Relaxed structures: Sr4Bi2Sb

In Sr4Bi2Sb, one Sb atom in 4 was replaced by Si, Ga or Sn. All runs used one cell of 28 atoms, in which the atoms and the lattice relaxed.

Sr4Bi2Sb (I-42d), relaxed in r2SCAN+SOC:
{"group": "I-42d", "cell": {"a": 10.085, "c": 10.148}, "sites": [["Bi", "8d", 0.1205, 0.75, 0.625], ["Sb", "4a", 0, 0, 0], ["Sr", "16e", 0.0708, 0.6798, 0.951]]}

Sr4Bi2Sb (I-42d), relaxed in HSE06:
{"group": "I-42d", "cell": {"a": 10.08, "c": 10.16}, "sites": [["Bi", "8d", 0.1206, 0.75, 0.625], ["Sb", "4a", 0, 0, 0], ["Sr", "16e", 0.0711, 0.6794, 0.9509]]}

Si substituting for Sb in Sr4Bi2Sb (I-42d), 1 in 4, relaxed in r2SCAN:
{"group": "P-4", "cell": {"a": 10.084, "c": 10.101}, "sites": [["Bi", "4h", 0.1214, 0.7514, 0.6308], ["Bi", "4h", 0.248, 0.372, 0.877], ["Sb", "1d", 0.5, 0.5, 0.5], ["Sb", "2g", 0, 0.5, 0.256], ["Si", "1a", 0, 0, 0], ["Sr", "4h", 0.0718, 0.6787, 0.9546], ["Sr", "4h", 0.0727, 0.8202, 0.3047], ["Sr", "4h", 0.1788, 0.4296, 0.552], ["Sr", "4h", 0.3193, 0.4283, 0.2011]]}

Si substituting for Sb in Sr4Bi2Sb (I-42d), 1 in 4, relaxed in PBEsol:
{"group": "P-4", "cell": {"a": 9.942, "c": 9.968}, "sites": [["Bi", "4h", 0.1214, 0.751, 0.6287], ["Bi", "4h", 0.2484, 0.3741, 0.8761], ["Sb", "1d", 0.5, 0.5, 0.5], ["Sb", "2g", 0, 0.5, 0.2544], ["Si", "1a", 0, 0, 0], ["Sr", "4h", 0.0718, 0.6799, 0.9543], ["Sr", "4h", 0.0729, 0.8215, 0.3016], ["Sr", "4h", 0.1784, 0.4285, 0.5502], ["Sr", "4h", 0.3202, 0.4276, 0.2013]]}

Si substituting for Sb in Sr4Bi2Sb (I-42d), 1 in 4, relaxed in HSE06:
{"group": "P-4", "cell": {"a": 10.095, "c": 10.096}, "sites": [["Bi", "4h", 0.1197, 0.7526, 0.6361], ["Bi", "4h", 0.2475, 0.3693, 0.8785], ["Sb", "1d", 0.5, 0.5, 0.5], ["Sb", "2g", 0, 0.5, 0.2601], ["Si", "1a", 0, 0, 0], ["Sr", "4h", 0.0724, 0.6759, 0.9578], ["Sr", "4h", 0.0734, 0.8176, 0.3099], ["Sr", "4h", 0.1792, 0.4314, 0.5544], ["Sr", "4h", 0.3181, 0.4282, 0.2021]]}

Sn substituting for Sb in Sr4Bi2Sb (I-42d), 1 in 4, relaxed in r2SCAN:
{"group": "P-4", "cell": {"a": 10.148, "c": 10.101}, "sites": [["Bi", "4h", 0.1209, 0.7522, 0.6367], ["Bi", "4h", 0.2466, 0.3665, 0.8789], ["Sb", "1d", 0.5, 0.5, 0.5], ["Sb", "2g", 0, 0.5, 0.2603], ["Sn", "1a", 0, 0, 0], ["Sr", "4h", 0.0733, 0.8163, 0.3127], ["Sr", "4h", 0.0762, 0.6675, 0.9565], ["Sr", "4h", 0.179, 0.4318, 0.5549], ["Sr", "4h", 0.3176, 0.4291, 0.2024]]}

Sn substituting for Sb in Sr4Bi2Sb (I-42d), 1 in 4, relaxed in PBEsol:
{"group": "P-4", "cell": {"a": 10.003, "c": 9.969}, "sites": [["Bi", "4h", 0.1209, 0.7518, 0.6354], ["Bi", "4h", 0.2471, 0.3682, 0.8777], ["Sb", "1d", 0.5, 0.5, 0.5], ["Sb", "2g", 0, 0.5, 0.2587], ["Sn", "1a", 0, 0, 0], ["Sr", "4h", 0.0738, 0.8174, 0.3105], ["Sr", "4h", 0.0759, 0.6681, 0.9569], ["Sr", "4h", 0.1786, 0.4307, 0.553], ["Sr", "4h", 0.319, 0.4282, 0.2023]]}

Sn substituting for Sb in Sr4Bi2Sb (I-42d), 1 in 4, relaxed in r2SCAN+SOC:
{"group": "P-4", "cell": {"a": 10.121, "c": 10.115}, "sites": [["Bi", "4h", 0.121, 0.7513, 0.6317], ["Bi", "4h", 0.2485, 0.3731, 0.8765], ["Sb", "1d", 0.5, 0.5, 0.5], ["Sb", "2g", 0, 0.5, 0.2563], ["Sn", "1a", 0, 0, 0], ["Sr", "4h", 0.0727, 0.818, 0.3068], ["Sr", "4h", 0.0733, 0.6725, 0.9546], ["Sr", "4h", 0.1797, 0.4315, 0.5517], ["Sr", "4h", 0.3185, 0.4291, 0.2014]]}

Sn substituting for Sb in Sr4Bi2Sb (I-42d), 1 in 4, relaxed in HSE06:
{"group": "P-4", "cell": {"a": 10.159, "c": 10.09}, "sites": [["Bi", "4h", 0.119, 0.7544, 0.6428], ["Bi", "4h", 0.2456, 0.3634, 0.8805], ["Sb", "1d", 0.5, 0.5, 0.5], ["Sb", "2g", 0, 0.5, 0.2642], ["Sn", "1a", 0, 0, 0], ["Sr", "4h", 0.0742, 0.8134, 0.3183], ["Sr", "4h", 0.077, 0.6643, 0.9598], ["Sr", "4h", 0.1793, 0.4343, 0.5576], ["Sr", "4h", 0.3161, 0.4292, 0.2033]]}
